Relaxed structures: Al3AsSb2

In Al3AsSb2, every Al atom was replaced by B, Ga or In. Each began in the structure of Al3AsSb2, and the atoms and the lattice relaxed within its symmetry.

Al3AsSb2 (I-4m2), relaxed in AM05 (SIESTA):
{"group": "I-4m2", "cell": {"a": 4.268, "c": 18.045}, "sites": [["Al", "2a", 0, 0, 0], ["Al", "4e", 0, 0, 0.3252], ["As", "2c", 0, 0.5, 0.25], ["Sb", "4f", 0, 0.5, 0.5875]]}

B3AsSb2 (I-4m2), relaxed in r2SCAN (VASP):
{"group": "I-4m2", "cell": {"a": 3.607, "c": 15.344}, "sites": [["As", "2c", 0, 0.5, 0.25], ["B", "2a", 0, 0, 0], ["B", "4e", 0, 0, 0.3251], ["Sb", "4f", 0, 0.5, 0.587]]}

B3AsSb2 (I-4m2), relaxed in AM05 (SIESTA):
{"group": "I-4m2", "cell": {"a": 3.609, "c": 15.342}, "sites": [["As", "2c", 0, 0.5, 0.25], ["B", "2a", 0, 0, 0], ["B", "4e", 0, 0, 0.3254], ["Sb", "4f", 0, 0.5, 0.5869]]}

Ga3AsSb2 (I-4m2), relaxed in AM05 (SIESTA):
{"group": "I-4m2", "cell": {"a": 4.259, "c": 17.978}, "sites": [["As", "2c", 0, 0.5, 0.25], ["Ga", "2a", 0, 0, 0], ["Ga", "4e", 0, 0, 0.326], ["Sb", "4f", 0, 0.5, 0.5869]]}

In3AsSb2 (I-4m2), relaxed in AM05 (SIESTA):
{"group": "I-4m2", "cell": {"a": 4.551, "c": 19.222}, "sites": [["As", "2c", 0, 0.5, 0.25], ["In", "2a", 0, 0, 0], ["In", "4e", 0, 0, 0.3262], ["Sb", "4f", 0, 0.5, 0.5869]]}

Ga3AsSb2 (I-4m2), held on the lattice of Al3AsSb2, relaxed in r2SCAN (VASP):
{"group": "I-4m2", "cell": {"a": 4.257, "c": 18.021}, "sites": [["As", "2c", 0, 0.5, 0.25], ["Ga", "2a", 0, 0, 0], ["Ga", "4e", 0, 0, 0.3258], ["Sb", "4f", 0, 0.5, 0.587]]}

Ga3AsSb2 (I-4m2), held on the lattice of Al3AsSb2, relaxed in PBEsol (VASP):
{"group": "I-4m2", "cell": {"a": 4.253, "c": 17.974}, "sites": [["As", "2c", 0, 0.5, 0.25], ["Ga", "2a", 0, 0, 0], ["Ga", "4e", 0, 0, 0.3258], ["Sb", "4f", 0, 0.5, 0.587]]}

Ga3AsSb2 (I-4m2), held on the lattice of Al3AsSb2, relaxed in AM05 (SIESTA):
{"group": "I-4m2", "cell": {"a": 4.268, "c": 18.045}, "sites": [["As", "2c", 0, 0.5, 0.25], ["Ga", "2a", 0, 0, 0], ["Ga", "4e", 0, 0, 0.3261], ["Sb", "4f", 0, 0.5, 0.5869]]}
